Relaxed structures: NaLiNb2O6

In NaLiNb2O6, a fraction x of the Nb atoms was replaced by Ta. Every composition used one cell of 10 atoms with 2 of these sites, and the atoms and the lattice relaxed.

NaLiTaNbO6 (R3), relaxed in LDA (VASP):
{"group": "R3", "cell": {"a": 5.238, "c": 14.482}, "sites": [["Li", "3a", 0, 0, 0.6475], ["Na", "3a", 0, 0, 0.3622], ["Nb", "3a", 0, 0, 0.8527], ["O", "9b", 0.0183, 0.6114, 0.4217], ["O", "9b", 0.0409, 0.3474, 0.9078], ["Ta", "3a", 0, 0, 0.1489]]}

NaLiTa2O6 (R3), relaxed in LDA (VASP):
{"group": "R3", "cell": {"a": 5.243, "c": 14.522}, "sites": [["Li", "3a", 0, 0, 0.356], ["Na", "3a", 0, 0, 0.6379], ["O", "9b", 0.0142, 0.3734, 0.4251], ["O", "9b", 0.0721, 0.7214, 0.9108], ["Ta", "3a", 0, 0, 0.149], ["Ta", "3a", 0, 0, 0.8494]]}
